MnIr2Al4 (R-3m)

The starting structure is a calculated one from the Alexandria database (agm006015954).

The geometry is from r2SCAN (our DFT code, 500 eV cutoff) under symmetry constraints. Single-point runs followed with PBEsol+SOC (VASP). Values from PBEsol (our DFT code) and the machine-learned potential MACE-MPA-0 follow a separate relaxation.

Computing times, on virtual CPUs of a shared AMD EPYC server
Method | k-points | One run
r2SCAN (our DFT code) | 9×9×9 | 76 s on 1 CPU
r2SCAN (VASP) | 9×9×9 | not given
PBEsol (our DFT code) | 9×9×9 | 49 s on 1 CPU
PBEsol+SOC (VASP) | 9×9×9 | not given
MVS (VASP) | 9×9×9 | not given
r2SCAN (VASP, second run) | 9×9×9 | not given
HSE06 (our DFT code) | 9×9×9 | 48 s on 16 CPUs
MACE-MPA-0 | n/a | under 1 s on 1 CPU
PBEsol+DMFT (w2dynamics) | 10×10×10 | not given
One run is the wall time to compute the 7-atom cell from scratch, at fixed geometry with those k-points, plus any analysis of its bands, orbitals and charges, which differs between methods. DMFT's k-points and times are for primitive cells, which can have fewer atoms, and one run covers its bands and all the iterations of its loop.

r2SCAN tends to overstate a metal's moments. The formation energy's elemental references include antiferromagnetic fcc Mn. The density of states is a broadened average over interpolated bands, and can be 20% or more from the value at the Fermi level itself. Bulk MnIr2Al4 was computed with parallel spins. At its relaxed geometry under PBEsol, the lower of two antiparallel starts ends within 15 meV per magnetic atom, so the true order is left open.

Property | r2SCAN | PBEsol | PBEsol+SOC | MACE-MPA-0
Formation energy (eV/atom) | −0.854 | −0.692 | n/a | −0.727
Spin moment per atom (μB) | 0.48 | 0.45 | 0.45 | n/a
Volume per atom (Å³) | 14.91 | 14.69 | n/a | 15.04
Bulk modulus (GPa) | n/a | 170 | n/a | 158
Density of states at E_F (states/eV per atom) | 0.26 | 0.32 | 0.33 | n/a
Shear modulus (GPa) | n/a | 81 | n/a | 74
Debye temperature from elasticity (K) | n/a | 411 | n/a | 395
Highest phonon at Γ (cm⁻¹) | n/a | 378 | n/a | 349

It has no band gap in r2SCAN. It has none in HSE06 either. Dynamical mean-field theory (PBEsol+DMFT in w2dynamics; U = 6 eV and J = 0.76 eV on Mn d) describes the paramagnet at 600 K. Such results depend on U and J. The paramagnet is a bad metal, in which d electrons of Mn scatter too strongly to form quasiparticles, so it has no mass enhancement. It has unscreened d moments of up to 3.1 μB.

At 0 K, PBEsol finds no imaginary vibration at the zone centre.

{"space_group": "R-3m (No. 166, hexagonal axes)", "abc_angstrom": [4.229, 4.229, 20.215], "angles": [90, 90, 120], "sites": [["Al", "6c", 0, 0, 0.1319], ["Al", "6c", 0, 0, 0.389], ["Mn", "3a", 0, 0, 0], ["Ir", "6c", 0, 0, 0.2563]]}